Relaxed structures: Pb3SnSe4

In Pb3SnSe4, one Pb atom in 12 (site 2 of 2) was replaced by Na, Ga or In. All runs used one cell of 32 atoms, in which the atoms and the lattice relaxed.

Pb3SnSe4 (R-3m), relaxed in PBE (VASP):
{"group": "R-3m", "cell": {"a": 4.369, "c": 42.836}, "sites": [["Pb", "3a", 0, 0, 0], ["Pb", "6c", 0, 0, 0.249], ["Se", "6c", 0, 0, 0.1268], ["Se", "6c", 0, 0, 0.3755], ["Sn", "3b", 0, 0, 0.5]]}

Pb3SnSe4 (R-3m), relaxed in LDA (CP2K):
{"group": "R-3m", "cell": {"a": 4.221, "c": 41.413}, "sites": [["Pb", "3a", 0, 0, 0], ["Pb", "6c", 0, 0, 0.2493], ["Se", "6c", 0, 0, 0.1265], ["Se", "6c", 0, 0, 0.3754], ["Sn", "3b", 0, 0, 0.5]]}

Na substituting for Pb (site 2 of 2) in Pb3SnSe4 (R-3m), 1 in 12, relaxed in PBE (VASP):
{"group": "R-3m", "cell": {"a": 8.674, "c": 42.834}, "sites": [["Na", "3a", 0, 0, 0], ["Pb", "6c", 0, 0, 0.2508], ["Pb", "9e", 0, 0.5, 0], ["Pb", "18h", 0.0022, 0.5011, 0.7504], ["Se", "6c", 0, 0, 0.1267], ["Se", "6c", 0, 0, 0.3755], ["Se", "18h", 0.0006, 0.5003, 0.6246], ["Se", "18h", 0.002, 0.501, 0.127], ["Sn", "3b", 0, 0, 0.5], ["Sn", "9d", 0, 0.5, 0.5]]}

Na substituting for Pb (site 2 of 2) in Pb3SnSe4 (R-3m), 1 in 12, relaxed in LDA (CP2K):
{"group": "R-3m", "cell": {"a": 8.388, "c": 41.488}, "sites": [["Na", "3a", 0, 0, 0], ["Pb", "6c", 0, 0, 0.2511], ["Pb", "9e", 0, 0.5, 0], ["Pb", "18h", 0.0017, 0.5009, 0.7502], ["Se", "6c", 0, 0, 0.1264], ["Se", "6c", 0, 0, 0.3753], ["Se", "18h", 0.0008, 0.5004, 0.1265], ["Se", "18h", 0.0017, 0.5009, 0.6249], ["Sn", "3b", 0, 0, 0.5], ["Sn", "9d", 0, 0.5, 0.5]]}

Ga substituting for Pb (site 2 of 2) in Pb3SnSe4 (R-3m), 1 in 12, relaxed in PBE (VASP):
{"group": "R-3m", "cell": {"a": 8.666, "c": 42.817}, "sites": [["Ga", "3a", 0, 0, 0], ["Pb", "6c", 0, 0, 0.2517], ["Pb", "9e", 0, 0.5, 0], ["Pb", "18h", 0.0016, 0.5008, 0.7506], ["Se", "6c", 0, 0, 0.1269], ["Se", "6c", 0, 0, 0.3755], ["Se", "18h", 0.0004, 0.5002, 0.8733], ["Se", "18h", 0.0052, 0.5026, 0.6252], ["Sn", "3b", 0, 0, 0.5], ["Sn", "9d", 0, 0.5, 0.5]]}

Ga substituting for Pb (site 2 of 2) in Pb3SnSe4 (R-3m), 1 in 12, relaxed in LDA (CP2K):
{"group": "R-3m", "cell": {"a": 8.375, "c": 41.471}, "sites": [["Ga", "3a", 0, 0, 0], ["Pb", "6c", 0, 0, 0.2524], ["Pb", "9e", 0, 0.5, 0], ["Pb", "18h", 0.0013, 0.5006, 0.7504], ["Se", "6c", 0, 0, 0.1265], ["Se", "6c", 0, 0, 0.3754], ["Se", "18h", 0.0013, 0.5006, 0.8738], ["Se", "18h", 0.0082, 0.5041, 0.6257], ["Sn", "3b", 0, 0, 0.5], ["Sn", "9d", 0, 0.5, 0.5]]}

In substituting for Pb (site 2 of 2) in Pb3SnSe4 (R-3m), 1 in 12, spin-polarized, relaxed in PBE (VASP):
{"group": "R-3m", "cell": {"a": 8.707, "c": 42.784}, "sites": [["In", "3a", 0, 0, 0], ["Pb", "6c", 0, 0, 0.2509], ["Pb", "9e", 0, 0.5, 0], ["Pb", "18h", 0.0003, 0.5002, 0.751], ["Se", "6c", 0, 0, 0.1269], ["Se", "6c", 0, 0, 0.3755], ["Se", "18h", 0.0008, 0.5004, 0.8733], ["Se", "18h", 0.0042, 0.5021, 0.6249], ["Sn", "3b", 0, 0, 0.5], ["Sn", "9d", 0, 0.5, 0.5]]}
